Relaxed structures: InGa2As3

One point defect at a time was put into InGa2As3: As-on-Ga antisite (site 1 of 4); Ga-on-As antisite (site 3 of 6); O interstitial. The perfect cell has 24 atoms. Its lattice was held, and the atoms relaxed.

InGa2As3 (Pm), relaxed in r2SCAN (VASP):
{"group": "Pm", "cell": {"a": 7.132, "b": 4.11, "c": 10.078, "beta": 90.17}, "sites": [["As", "1a", 0.349, 0, 0.0715], ["As", "1a", 0.6769, 0, 0.4237], ["As", "1a", 0.9997, 0, 0.7409], ["As", "1b", 0.1532, 0.5, 0.4221], ["As", "1b", 0.5025, 0.5, 0.7467], ["As", "1b", 0.8182, 0.5, 0.0957], ["Ga", "1a", 0.6679, 0, 0.6666], ["Ga", "1b", 0.167, 0.5, 0.6662], ["Ga", "1b", 0.5046, 0.5, 0.9935], ["Ga", "1b", 0.829, 0.5, 0.3411], ["In", "1a", 0.335, 0, 0.3312], ["In", "1a", 0.9971, 0, 0.0008]]}

InGa2As3 (Pm), relaxed in PBEsol (VASP):
{"group": "Pm", "cell": {"a": 7.122, "b": 4.102, "c": 10.064, "beta": 90.15}, "sites": [["As", "1a", 0.3487, 0, 0.0717], ["As", "1a", 0.6771, 0, 0.4236], ["As", "1a", 0.9993, 0, 0.7409], ["As", "1b", 0.1534, 0.5, 0.4224], ["As", "1b", 0.5021, 0.5, 0.7467], ["As", "1b", 0.8181, 0.5, 0.0955], ["Ga", "1a", 0.6674, 0, 0.6668], ["Ga", "1b", 0.167, 0.5, 0.6667], ["Ga", "1b", 0.5044, 0.5, 0.9933], ["Ga", "1b", 0.8295, 0.5, 0.3407], ["In", "1a", 0.3355, 0, 0.3312], ["In", "1a", 0.9974, 0, 0.0004]]}

A neutral As-on-Ga antisite (site 1 of 4) in InGa2As3 (Pm), 24-atom cell, relaxed in r2SCAN (VASP):
24
Lattice="0 -8.2202 0 7.1323 -4.1101 -0.0105 -0.0149 4.1101 10.078" pbc="T T T"
Ga 3.486 -6.165 0.032
Ga 3.539 -2.055 0.067
As 3.361 -6.165 2.483
As 0.044 -4.183 2.608
As 3.546 -2.055 2.554
As 0.044 0.073 2.608
As 5.903 -6.165 3.316
Ga 2.368 -4.103 3.368
Ga 5.927 -2.055 3.376
Ga 2.368 -0.007 3.368
As 2.319 -4.12 5.807
As 6.05 -2.055 5.829
As 2.319 0.01 5.807
As 6.072 -6.165 5.852
Ga 1.255 -2.055 6.628
Ga 1.226 -6.165 6.654
In 4.749 -4.104 6.747
In 4.749 -0.006 6.747
As 1.257 -2.055 9.075
As 1.288 2.055 9.125
As 4.625 -4.104 9.364
As 4.625 -0.006 9.364
In 0.005 -4.108 10.066
In 0.005 -0.002 10.066

A neutral As-on-Ga antisite (site 1 of 4) in InGa2As3 (Pm), 24-atom cell, relaxed in PBEsol (VASP):
24
Lattice="0 -8.2039 0 7.1225 -4.1019 -0.0092 -0.0131 4.1019 10.064" pbc="T T T"
Ga 3.494 -6.153 0.024
Ga 3.539 -2.051 0.067
As 3.376 -6.153 2.488
As 0.048 -4.184 2.606
As 3.542 -2.051 2.552
As 0.048 0.082 2.606
As 5.903 -6.153 3.276
Ga 2.374 -4.091 3.374
Ga 5.906 -2.051 3.387
Ga 2.374 -0.011 3.374
As 6.051 -6.153 5.803
As 2.309 -4.114 5.808
As 6.03 -2.051 5.835
As 2.309 0.012 5.808
Ga 1.243 -2.051 6.611
Ga 1.214 -6.153 6.654
In 4.736 -4.104 6.738
In 4.736 0.002 6.738
As 1.257 -2.051 9.059
As 1.289 2.051 9.122
As 4.628 -4.102 9.35
As 4.628 0 9.35
In 0.011 -4.096 10.054
In 0.011 -0.006 10.054

A neutral Ga-on-As antisite (site 3 of 6) in InGa2As3 (Pm), 24-atom cell, relaxed in r2SCAN (VASP):
24
Lattice="0 -8.2202 0 7.1323 -4.1101 -0.0105 -0.0149 4.1101 10.078" pbc="T T T"
In 0.02 -4.04 0.029
In 0.02 -0.07 0.029
Ga 3.513 -6.165 0.056
Ga 3.546 -2.055 0.137
As 3.541 -6.165 2.542
As 7.122 -8.226 2.623
As 7.122 -4.104 2.623
As 3.575 -2.055 2.571
Ga 2.37 -4.101 3.339
Ga 2.37 -0.009 3.339
Ga 5.931 -6.165 3.372
Ga 5.94 -2.055 3.388
As 6.021 -6.165 5.829
As 2.292 -4.104 5.771
As 6.033 -2.055 5.822
As 2.292 -0.006 5.771
Ga 1.217 -6.165 6.612
Ga 1.21 -2.055 6.626
In 4.72 -4.103 6.722
In 4.72 -0.007 6.722
Ga 1.377 2.055 9.001
As 1.249 -2.055 9.119
As 4.613 -4.107 9.344
As 4.613 -0.003 9.344

A neutral Ga-on-As antisite (site 3 of 6) in InGa2As3 (Pm), 24-atom cell, relaxed in PBEsol (VASP):
24
Lattice="0 -8.2039 0 7.1225 -4.1019 -0.0092 -0.0131 4.1019 10.064" pbc="T T T"
In 0.021 -4.023 0.027
In 0.021 -0.079 0.027
Ga 3.505 -6.153 0.054
Ga 3.544 -2.051 0.142
As 3.54 -6.153 2.537
As 7.115 -8.209 2.619
As 7.115 -4.096 2.619
As 3.575 -2.051 2.572
Ga 2.372 -4.093 3.332
Ga 2.372 -0.009 3.332
Ga 5.924 -6.153 3.366
Ga 5.936 -2.051 3.386
As 6.011 -6.153 5.822
As 2.286 -4.097 5.764
As 6.019 -2.051 5.819
As 2.286 -0.005 5.764
Ga 1.212 -6.153 6.6
Ga 1.208 -2.051 6.622
In 4.709 -4.098 6.715
In 4.709 -0.004 6.715
Ga 1.386 2.051 8.986
As 1.241 -2.051 9.11
As 4.608 -4.1 9.331
As 4.608 -0.002 9.331

A neutral O interstitial in InGa2As3 (Pm), 24-atom cell, relaxed in r2SCAN (VASP):
25
Lattice="0 -8.2202 0 7.1323 -4.1101 -0.0105 -0.0149 4.1101 10.078" pbc="T T T"
In 6.973 -8.22 0.013
In 0.427 -8.312 0.127
Ga 3.657 -2.143 0.138
Ga 3.909 -5.988 0.163
As 3.583 -6.188 2.582
As 0.025 -4.15 2.632
As 3.613 -2.102 2.616
As 0.095 -0.045 2.71
Ga 5.95 -6.204 3.362
Ga 2.399 -4.148 3.382
Ga 6.001 -2.095 3.417
Ga 2.454 -0.046 3.445
As 5.89 -6.223 5.778
As 2.261 -4.157 5.822
As 6.063 -2.101 5.882
As 2.321 -0.084 5.886
Ga 1.05 -2.122 6.504
Ga 1.242 1.985 6.696
In 4.699 -4.123 6.76
In 4.738 -0.088 6.871
As 0.96 -2.015 8.933
O 2.55 -1.263 9.157
As 1.411 1.869 9.173
As 4.481 -4.082 9.375
As 5.063 0.119 9.453

A neutral O interstitial in InGa2As3 (Pm), 24-atom cell, relaxed in PBEsol (VASP):
25
Lattice="0 -8.2039 0 7.1225 -4.1019 -0.0092 -0.0131 4.1019 10.064" pbc="T T T"
In 6.91 -8.195 0.01
In 0.47 -8.3 0.133
Ga 3.654 -2.159 0.136
Ga 3.891 -5.959 0.161
As 3.58 -6.184 2.581
As 0.023 -4.143 2.621
As 3.608 -2.104 2.611
As 0.098 -0.046 2.709
Ga 5.943 -6.194 3.35
Ga 2.395 -4.148 3.37
Ga 5.991 -2.092 3.405
Ga 2.455 -0.053 3.445
As 5.89 -6.214 5.77
As 2.263 -4.156 5.81
As 6.063 -2.1 5.87
As 2.332 -0.09 5.886
Ga 1.061 -2.123 6.498
In 4.699 -4.119 6.743
Ga 1.247 1.975 6.69
In 4.747 -0.091 6.865
As 0.951 -1.994 8.93
O 2.53 -1.186 9.179
As 1.409 1.84 9.162
As 4.423 -4.07 9.349
As 5.091 0.12 9.439
